Computed properties of CuZnN (F-43m)

CuZnN was derived from LiZnN (F-43m) by replacing Li by Cu.

Structure relaxed by r2SCAN in the program VASP. Relaxed separately: PBEsol (Quantum ESPRESSO), the machine-learned potential MACE-MPA-0 and WC (GPAW).

Computing times, on virtual CPUs of a shared Intel Xeon server
Method | k-points | One run
r2SCAN (VASP) | 13×13×13 | not given
PBEsol (Quantum ESPRESSO) | 13×13×13 | 82 s on 1 CPU
WC (GPAW) | 13×13×13 | not given
r2SCAN+rVV10 (VASP) | 13×13×13 | not given
MACE-MPA-0 | n/a | under 1 s on 1 CPU
One run is the wall time to compute the 3-atom cell from scratch, at fixed geometry with those k-points, plus any analysis of its bands, orbitals and charges, which differs between methods.

A machine-learned potential finds that this structure, once disturbed, distorts and gains at least 341 meV per atom. The Fermi velocity is from interpolated bands, which at times puts it 10 to 20% too low. The density of states is a broadened average over interpolated bands, and can be 20% or more from the value at the Fermi level itself.

Cubic, F-43m (No. 216), with a = 5.077 Å
Cu 4d (1/4, 1/4, 3/4)
N 4a (0, 0, 0)
Zn 4c (1/4, 1/4, 1/4)

At 0 K, PBEsol finds it unstable, with imaginary vibration at the zone centre (down to 237i cm⁻¹). In r2SCAN it is unstable against its elements.

Property | Method and value
Formation energy (eV/atom) | r2SCAN gives 0.431, PBEsol gives 0.463, MACE-MPA-0 gives 0.475, WC gives 0.482
Volume per atom (Å³) | r2SCAN gives 10.91, PBEsol gives 10.71, MACE-MPA-0 gives 11.33, WC gives 10.79
Density of states at E_F (states/eV per atom) | r2SCAN gives 0.12, PBEsol gives 0.16, WC gives 0.15
Highest phonon at Γ (cm⁻¹) | PBEsol gives 197, MACE-MPA-0 gives 170
Mean Fermi velocity (10⁵ m/s) | PBEsol gives 2.4, WC gives 2.4

It has no band gap in r2SCAN, and the states at the Fermi level are mainly Cu d and N p.